Computed properties of CuTaTe3 (Amm2)

CuTaTe3 was modelled from NaTaS3 (Amm2; itself made from KNbO3 by substitution) by replacing Na by Cu, then replacing S by Te.

We optimised the atoms and lattice with plane-wave PBEsol in GPAW, keeping the symmetry. For comparison we relaxed it with the machine-learned potential PET-OMAD-S.

Computing times, on virtual CPUs of a shared server
Method | k-points | One run
PBEsol (GPAW) | 9×7×7 | 95 s on 2 CPUs
r2SCAN (VASP) | 9×7×7 | not given
PET-OMAD-S | n/a | under 1 s on 1 CPU
One run is the wall time to compute the 5-atom cell from scratch, at fixed geometry with those k-points, plus any analysis of its bands, orbitals and charges, which differs between methods.

A machine-learned potential finds that this structure, once disturbed, distorts and gains at least 62 meV per atom. The density of states is a broadened average over interpolated bands, and can be 20% or more from the value at the Fermi level itself.

The crystal is orthorhombic (Amm2). Its primitive cell in extended XYZ format, in Å:
5
Lattice="4.1042 0 0 0 4.3927 3.36 0 -4.3927 3.36" pbc="T T T"
Cu 2.052 0 4.158
Te 0 -1.674 4.316
Te 0 1.674 4.316
Te 2.052 0 1.545
Ta 0 0 6.55

Property | Method and value
Formation energy (eV/atom) | PBEsol gives 0.060, PET-OMAD-S gives 0.079
Volume per atom (Å³) | PBEsol gives 24.23, PET-OMAD-S gives 24.01
Bulk modulus (GPa) | PET-OMAD-S gives 54
Density of states at E_F (states/eV per atom) | PBEsol gives 0.60

It has no band gap in PBEsol, and the states at the Fermi level are mainly Ta d and Te p.

At 0 K, PET-OMAD-S finds it unstable, with imaginary vibration in a supercell of 80 atoms (down to 53i cm⁻¹). In PBEsol it is unstable against its elements.